Relaxed structures: Sc3AlN4

One point defect at a time was put into Sc3AlN4: N vacancy (next to 6 Sc); Al vacancy. The perfect cell has 32 atoms. Its lattice was held, and the atoms relaxed.

A neutral N vacancy (next to 6 Sc) in Sc3AlN4 (R-3m), 32-atom cell, relaxed in PBEsol (VASP):
{"group": "R3m", "cell": {"a": 6.2, "c": 30.208}, "sites": [["Al", "3a", 0, 0, 0.0001], ["Al", "9b", 0.0026, 0.5013, 0.0007], ["N", "3a", 0, 0, 0.1239], ["N", "3a", 0, 0, 0.3699], ["N", "3a", 0, 0, 0.6288], ["N", "9b", 0, 0.5, 0.8768], ["N", "9b", 0.0004, 0.5002, 0.37], ["N", "9b", 0.0018, 0.5009, 0.6292], ["N", "9b", 0.1673, 0.3347, 0.457], ["Sc", "3a", 0, 0, 0.2519], ["Sc", "3a", 0, 0, 0.5004], ["Sc", "3a", 0, 0, 0.7475], ["Sc", "9b", 0.0075, 0.5037, 0.2546], ["Sc", "9b", 0.1671, 0.3343, 0.0803], ["Sc", "9b", 0.1701, 0.3402, 0.8319]]}
